Computed properties of Mg3IrNi2In3 (P-62m)

The starting structure is a calculated one from the Alexandria database (agm004504568).

We optimised the atoms and lattice with plane-wave r2SCAN in our DFT code, keeping the symmetry. For comparison we relaxed it with the hybrid HSE06 (our DFT code) and PBEsol (our DFT code).

Computing times, on virtual CPUs of a shared AMD EPYC server
Method | k-points | One run
r2SCAN (our DFT code) | 5×5×10 | 69 s on 1 CPU
r2SCAN (VASP) | 5×5×10 | not given
PBEsol (our DFT code) | 5×5×10 | 35 s on 1 CPU
r2SCAN+rVV10 (our DFT code) | 5×5×10 | 79 s on 2 CPUs
HSE06 (our DFT code) | 5×5×10 | 81 s on 6 CPUs
PBEsol+DMFT (w2dynamics) | 12×6×6 | not given
One run is the wall time to compute the 9-atom cell from scratch, at fixed geometry with those k-points, plus any analysis of its bands, orbitals and charges, which differs between methods. DMFT's k-points and times are for primitive cells, which can have fewer atoms, and one run covers its bands and all the iterations of its loop.

The properties listed below are for a state with no moment on Ni. HSE06 tends to make a metal's bands too wide and its moments too large, so a GGA is often nearer to measurement. The density of states is a broadened average over interpolated bands, and can be 20% or more from the value at the Fermi level itself.

The crystal is hexagonal (P-62m). Its primitive cell in JSON:
{"lattice_angstrom": [[7.5246, 0.0, 0.0], [-3.7623, 6.5165, 0.0], [0.0, 0.0, 3.1288]], "species": ["Mg", "Mg", "Mg", "Ni", "Ni", "In", "In", "In", "Ir"], "fractional": [[0.0, 0.7197, 0.0], [0.7197, 0.0, 0.0], [0.2803, 0.2803, 0.0], [0.6667, 0.3333, 0.0], [0.3333, 0.6667, 0.0], [0.0, 0.3809, 0.5], [0.3809, 0.0, 0.5], [0.6191, 0.6191, 0.5], [0.0, 0.0, 0.5]]}

Property | Method and value
Formation energy (eV/atom) | r2SCAN gives −0.186, HSE06 gives −0.233, PBEsol gives −0.165
Volume per atom (Å³) | r2SCAN gives 17.05, HSE06 gives 17.08, PBEsol gives 16.82
Bulk modulus (GPa) | PBEsol gives 94
Density of states at E_F (states/eV per atom) | r2SCAN gives 0.43, HSE06 gives 0.31, PBEsol gives 0.44
Shear modulus (GPa) | PBEsol gives 41
Debye temperature from elasticity (K) | PBEsol gives 293

It has no band gap in r2SCAN. It has none in HSE06 either. Dynamical mean-field theory (PBEsol+DMFT in w2dynamics; U = 8.5 eV and J = 0.93 eV on Ni d) describes the paramagnet at 600 K. Such results depend on U and J. The paramagnet is a Fermi liquid. It has a mass enhancement of 1.2 and no large unscreened d moment.

At 0 K, PBEsol finds an imaginary vibration in a supercell of 144 atoms, which may only come from too few k-points.